Relaxed structures: Cu3PSe4

In Cu3PSe4, one Cu atom in 12 (site 1 of 2) was replaced by B, Sc or Hf. All runs used one cell of 32 atoms, in which the atoms and the lattice relaxed.

B substituting for Cu (site 1 of 2) in Cu3PSe4 (Pmn21), 1 in 12, relaxed in r2SCAN:
32
Lattice="0 -6.5439 6.2633 0 6.5915 6.3129 -7.8677 -0.0238 -6.2881" pbc="T T T"
Se -6.264 -2.051 -0.668
Se -3.811 1.069 -0.647
P -3.833 -1.125 0.018
Cu -6.032 -4.336 0.069
Cu -5.873 2.062 0.084
Se 0 -0.986 2.24
Se -3.842 -1.202 2.326
Se -4.026 5.366 2.351
Se -5.989 -4.407 2.457
Se -5.955 2.219 2.46
Se -1.879 2.161 2.482
Cu -5.918 -2.078 3.1
P 0 1.05 3.139
Cu -1.95 4.49 3.125
Cu -3.936 -5.572 3.231
Cu -1.827 -2.084 3.263
Cu -3.932 0.996 3.255
Cu -6.04 4.484 3.288
Se 0 -5.442 5.317
Se -5.907 -2.211 5.497
Se -1.961 4.356 5.522
Se -1.603 -2.028 5.62
Se 0 1.016 5.603
Se -4.057 1.093 5.641
Cu 0 5.48 6.169
P -4.034 -1.101 6.306
B 0 -0.97 6.267
Cu -1.836 -4.313 6.357
Cu -1.994 2.085 6.372
Se 0 -0.993 8.452
Se -1.913 2.243 8.749
P 0 1.209 9.391

B substituting for Cu (site 1 of 2) in Cu3PSe4 (Pmn21), 1 in 12, relaxed in PBEsol:
32
Lattice="0 -6.487 6.2157 0 6.5319 6.2627 -7.8012 -0.0224 -6.2392" pbc="T T T"
Se -6.187 -2.029 -0.653
Se -3.795 1.068 -0.662
P -3.814 -1.131 0.002
Cu -5.954 -4.3 0.064
Cu -5.824 2.045 0.09
Se 0 -1.008 2.215
Se -3.816 -1.196 2.32
Se -3.985 5.314 2.343
Se -5.91 -4.363 2.427
Se -5.875 2.216 2.444
Se -1.891 2.146 2.45
Cu -5.867 -2.067 3.075
P 0 1.034 3.124
Cu -1.935 4.442 3.098
Cu -3.901 -5.515 3.186
Cu -1.818 -2.057 3.245
Cu -3.9 0.995 3.21
Cu -5.984 4.452 3.268
Se 0 -5.363 5.305
Se -5.882 -2.208 5.444
Se -1.919 4.302 5.468
Se -1.614 -2.007 5.586
Se 0 1.006 5.585
Se -4.007 1.091 5.577
Cu 0 5.458 6.12
P -3.987 -1.109 6.241
Cu -1.847 -4.277 6.303
B 0 -0.966 6.251
Cu -1.977 2.067 6.33
Se 0 -1.021 8.391
Se -1.926 2.238 8.683
P 0 1.196 9.317

Sc substituting for Cu (site 1 of 2) in Cu3PSe4 (Pmn21), 1 in 12, relaxed in r2SCAN:
32
Lattice="0 -6.5553 6.2701 0 6.7226 6.4434 -7.8559 -0.0836 -6.3568" pbc="T T T"
Se -5.315 -2.468 -0.867
Se -3.963 1.036 -0.708
P -3.773 -1.067 0.017
Cu -5.979 2.283 0.101
Cu -5.791 -4.629 0.268
Cu -2.065 2.01 0.355
Se -3.933 -1.17 2.277
Se -3.923 5.469 2.364
Se 0 -0.923 2.515
Se -6.025 2.275 2.496
Se -5.884 -4.438 2.592
Se -1.972 2.201 2.679
Cu -3.764 -5.618 3.162
Cu -5.995 -2.055 3.154
Cu -1.933 -2.103 3.205
Cu -4.092 1.021 3.248
Cu -1.861 4.584 3.241
P 0 1.236 3.293
Cu -5.923 4.536 3.291
Se 0 -4.738 5.511
Se -2.541 -2.385 5.49
Se -6.033 -1.921 5.579
Se -3.893 1.12 5.649
Se 0 1.116 5.567
Sc 0 -1.614 5.732
Se -1.823 4.718 5.666
P -4.083 -0.983 6.374
Cu -1.877 2.367 6.458
Cu 0 6.139 6.49
Se 0 -1.304 8.178
Se -1.83 2.359 8.853
P 0 1.188 9.716

Sc substituting for Cu (site 1 of 2) in Cu3PSe4 (Pmn21), 1 in 12, relaxed in PBEsol:
32
Lattice="0 -6.4292 6.2132 0 6.6002 6.3923 -7.7796 -0.0855 -6.3027" pbc="T T T"
Se -5.275 -2.492 -0.803
Se -3.914 1.071 -0.711
P -3.738 -1.041 0.012
Cu -5.894 2.275 0.077
Cu -5.822 -4.709 0.301
Cu -1.957 1.806 0.391
Se -3.872 -1.184 2.29
Se -5.96 2.188 2.44
Se -3.907 5.33 2.379
Se 0 -0.933 2.507
Se -5.808 -4.319 2.58
Se -1.972 2.195 2.67
Cu -3.737 -5.525 3.126
Cu -5.964 -1.964 3.127
Cu -1.903 -2.107 3.237
Cu -4.043 0.99 3.215
Cu -1.816 4.551 3.216
P 0 1.235 3.29
Cu -5.877 4.408 3.327
Se 0 -4.499 5.372
Se -2.505 -2.407 5.499
Se -6.023 -1.838 5.527
Sc 0 -1.557 5.555
Se 0 1.137 5.555
Se -3.866 1.156 5.592
Se -1.757 4.677 5.617
P -4.042 -0.955 6.314
Cu -1.886 2.36 6.38
Cu 0 6.187 6.463
Se 0 -1.17 8.07
Se -1.82 2.273 8.743
P 0 1.015 9.559

Hf substituting for Cu (site 1 of 2) in Cu3PSe4 (Pmn21), 1 in 12, relaxed in r2SCAN:
32
Lattice="0 -6.569 6.533 0 6.6851 6.6559 -7.7688 -0.0581 -6.5945" pbc="T T T"
Se -5.753 -2.229 -0.993
Se -3.859 1.008 -0.8
Cu -5.857 -4.416 -0.06
P -3.775 -1.115 0.011
Cu -5.713 2.123 0.266
Se -5.895 -4.371 2.318
Se -3.841 -1.073 2.326
Se 0 -0.857 2.264
Se -1.874 2.256 2.379
Se -3.927 5.554 2.387
Se -5.824 2.292 2.665
Cu -1.834 -2.028 3.204
Cu -3.978 -5.524 3.31
Cu -5.703 -2.21 3.318
P 0 1.197 3.28
Cu -5.935 4.599 3.265
Cu -3.79 1.103 3.372
Cu -2.066 4.417 3.38
Se 0 -5.434 5.594
Se -2.015 -2.171 5.601
Se -5.789 -2.244 5.766
Se -3.91 1.066 5.794
Se -1.98 4.383 5.827
Se 0 1.059 6.362
Cu -1.912 -4.358 6.535
Cu 0 5.565 6.536
P -3.994 -1.057 6.605
Hf 0 -1.285 6.912
Cu -2.056 2.181 6.861
Se -1.944 2.35 9.26
Se 0 -0.962 9.486
P 0 1.352 9.981

Hf substituting for Cu (site 1 of 2) in Cu3PSe4 (Pmn21), 1 in 12, relaxed in PBEsol:
32
Lattice="0 -6.4359 6.4471 0 6.5945 6.6135 -7.713 -0.0793 -6.5303" pbc="T T T"
Se -5.679 -2.158 -1.032
Se -3.821 1.016 -0.787
Cu -5.833 -4.294 -0.079
P -3.739 -1.131 -0.001
Cu -5.749 1.988 0.224
Se -5.849 -4.242 2.274
Se -3.828 -0.978 2.328
Se 0 -0.815 2.261
Se -1.864 2.273 2.357
Se -3.885 5.537 2.411
Se -5.767 2.295 2.583
Cu -1.848 -1.961 3.127
Cu -5.865 4.555 3.21
Cu -3.931 -5.347 3.28
Cu -5.667 -2.113 3.256
P 0 1.216 3.317
Cu -2.046 4.403 3.339
Cu -3.782 1.168 3.364
Se -2.034 -2.079 5.499
Se 0 -5.313 5.554
Se -5.794 -2.238 5.678
Se -3.892 1.095 5.744
Se -1.919 4.278 5.762
Se 0 0.8 6.321
Cu -1.88 -4.214 6.452
P -3.974 -1.052 6.529
Cu 0 5.475 6.508
Cu -1.964 2.068 6.754
Hf 0 -1.559 6.993
Se -1.946 2.375 9.113
Se 0 -0.872 9.493
P 0 1.424 9.885
